Relaxed structures: UOs3B2

The amount of Ir in UOs3B2 was varied, by putting it in place of one Os atom in cells of 36, 18 and 12 atoms. In each cell the atoms and the lattice relaxed.

Ir substituting for Os in UOs3B2 (P6/mmm), 5.56% Ir, spin-polarized, relaxed in PBEsol:
{"group": "C2/m", "cell": {"a": 13.012, "b": 9.529, "c": 8.075, "beta": 111.71}, "sites": [["B", "8j", 0.0833, 0.3319, 0.417], ["B", "8j", 0.0833, 0.167, 0.9169], ["B", "8j", 0.25, 0.333, 0.2501], ["Ir", "2d", 0, 0.5, 0.5], ["Os", "2a", 0, 0, 0], ["Os", "4e", 0.25, 0.25, 0], ["Os", "4f", 0.25, 0.25, 0.5], ["Os", "4i", 0.1654, 0, 0.8317], ["Os", "4i", 0.1665, 0.5, 0.3347], ["Os", "8j", 0.0829, 0.2506, 0.1669], ["Os", "8j", 0.0833, 0.2511, 0.6671], ["U", "4i", 0.0863, 0, 0.4236], ["U", "4i", 0.0881, 0.5, 0.9265], ["U", "4i", 0.2468, 0, 0.2459]]}

Ir substituting for Os in UOs3B2 (P6/mmm), 11.1% Ir, spin-polarized, relaxed in PBEsol:
{"group": "C2/m", "cell": {"a": 8.078, "b": 9.518, "c": 6.276, "beta": 105.32}, "sites": [["B", "4g", 0, 0.3328, 0], ["B", "8j", 0.1663, 0.1685, 0.6669], ["Ir", "2c", 0, 0, 0.5], ["Os", "4e", 0.25, 0.25, 0], ["Os", "4i", 0.1675, 0.5, 0.1696], ["Os", "8j", 0.0842, 0.2493, 0.3341], ["U", "2a", 0, 0, 0], ["U", "4i", 0.1598, 0.5, 0.6787]]}

Ir substituting for Os in UOs3B2 (P6/mmm), 16.7% Ir, spin-polarized, relaxed in PBEsol:
{"group": "Cmmm", "cell": {"a": 5.556, "b": 9.502, "c": 5.877}, "sites": [["B", "8n", 0, 0.3312, 0.2498], ["Ir", "2c", 0, 0.5, 0.5], ["Os", "2b", 0, 0.5, 0], ["Os", "4e", 0.25, 0.25, 0], ["Os", "4f", 0.25, 0.25, 0.5], ["U", "4k", 0, 0, 0.248]]}
